Relaxed structures: SrSi2

Films of SrSi2 with (110) faces were cut to different thicknesses. Each has the bulk's composition, and bare surfaces. The in-plane lattice was held at the bulk's, and all atoms relaxed.

The (110) surface of SrSi2 (I41/amd), 4.7 Å film, relaxed in PBEsol (Quantum ESPRESSO):
9
Lattice="6.2017 0 0 -3.1009 6.8663 0 0 0 16.1047" pbc="T T F"
Sr 0 0 6.388
Si 3.017 1.143 6.719
Si 0.084 5.723 6.719
Si 4.651 2.246 8.052
Sr 1.55 3.433 8.052
Si -1.55 4.62 8.052
Si 0.084 1.143 9.386
Si 3.017 5.723 9.386
Sr 3.101 0 9.717

The (110) surface of SrSi2 (I41/amd), 6.2 Å film, relaxed in PBEsol (Quantum ESPRESSO):
12
Lattice="6.2017 0 0 -3.1009 6.8663 0 0 0 17.657" pbc="T T F"
Sr 0 0 6.461
Si 3.057 1.151 6.635
Si 0.044 5.716 6.635
Sr 1.55 3.433 7.975
Si 4.619 2.252 8.061
Si -1.518 4.615 8.061
Si 0.032 1.182 9.596
Si 3.068 5.685 9.596
Sr 3.101 0 9.682
Si 1.594 2.283 11.022
Si 1.507 4.584 11.022
Sr -1.55 3.433 11.196

The (110) surface of SrSi2 (I41/amd), 7.8 Å film, relaxed in PBEsol (Quantum ESPRESSO):
15
Lattice="6.2017 0 0 -3.1009 6.8663 0 0 0 19.2093" pbc="T T F"
Sr 0 0 6.468
Si 3.062 1.146 6.635
Si 0.039 5.72 6.635
Si 4.665 2.27 8.011
Sr 1.55 3.433 8.047
Si -1.564 4.596 8.011
Sr 3.101 0 9.605
Si 0 1.168 9.605
Si 3.101 5.698 9.605
Si 1.537 2.27 11.198
Sr -1.55 3.433 11.163
Si 1.564 4.596 11.198
Si 3.14 1.146 12.574
Si -0.039 5.72 12.574
Sr 0 0 12.742
